Crystal record: Mg3RhCd2 (P4/mmm)

This crystal was built from Mg3RhAg2 (P4/mmm) by replacing Ag by Cd.

Method
VASP relaxed the cell in PBEsol, with PBE PAW potentials (Mg, Rh_pv, Cd), a 500 eV cutoff, Gaussian smearing of 0.1 eV. A copy was also relaxed with the machine-learned potential PET-OMAD-S.

Computing times, on virtual CPUs of a shared Intel Xeon server
Method | k-points | One run
PBEsol (VASP) | 13×13×4 | not given
r2SCAN (VASP) | 13×13×4 | not given
HSE03 (VASP) | 10×10×4 | not given
HSE06 (VASP) | 10×10×4 | not given
PET-OMAD-S | n/a | under 1 s on 1 CPU
PBEsol+DMFT (w2dynamics) | 12×12×4 | 9.6 min on 4 CPUs
One run is the wall time to compute the 6-atom cell from scratch, at fixed geometry with those k-points, plus any analysis of its bands, orbitals and charges, which differs between methods. HSE03 (VASP) takes its exact exchange from every second k-point along each axis. HSE06 (VASP) takes its exact exchange from every second k-point along each axis. DMFT's k-points and times are for primitive cells, which can have fewer atoms, and one run covers its bands and all the iterations of its loop.

PBEsol: This metal's shear constants change too much with the k-mesh or smearing to give. The thermal expansion is from quasi-harmonic theory to first order, for the perfect crystal. Against 85 measured crystals, PBEsol's mean coefficient was typically 8% off in insulators and 12% in metals, mostly too low, and one time in ten a quarter off or more. The phonons were computed in supercells, with k-meshes of their own and a smearing of 0.3 eV. The learned potential's expansion is only a rough guide: typically 10% off PBEsol's, and at times a third or more. A metal's electrons add a small part, which the learned potential leaves out. The heat capacity is that of harmonic phonons and any free electrons at the static lattice, with the work of expansion. Against 97 measured crystals, PBEsol's heat capacity was typically 1.5% off, and one time in ten 5% or more.

Properties
Property | Method and value
Formation energy (eV/atom) | PBEsol gives −0.263, PET-OMAD-S gives −0.264
Volume per atom (Å³) | PBEsol gives 18.25, PET-OMAD-S gives 18.20
Mean linear thermal expansion coefficient at 300 K (10⁻⁶/K) | PBEsol gives 19.2, PET-OMAD-S gives 18.3
Heat capacity at constant pressure at 300 K (J/(K·mol of atoms)) | PBEsol gives 24.4, PET-OMAD-S gives 24.1

It has no band gap in PBEsol. It has none in HSE03 or HSE06 either. Dynamical mean-field theory (PBEsol+DMFT in w2dynamics; U = 4.5 eV and J = 0.67 eV on Rh d) describes the paramagnet at 600 K. Such results depend on U and J. The paramagnet is a Fermi liquid. It has a mass enhancement of 1.0 and no large unscreened d moment.

Stability
At 0 K, PBEsol finds no imaginary vibration at the zone centre.

Structure
The crystal is tetragonal (P4/mmm). Its primitive cell in POSCAR format:
Mg3RhCd2
1.0
3.2773 0 0
0 3.2773 0
0 0 10.1926
Mg Rh Cd
3 1 2
Direct
0 0 0
0 0 0.3645
0 0 0.6355
0.5 0.5 0.5
0.5 0.5 0.1873
0.5 0.5 0.8127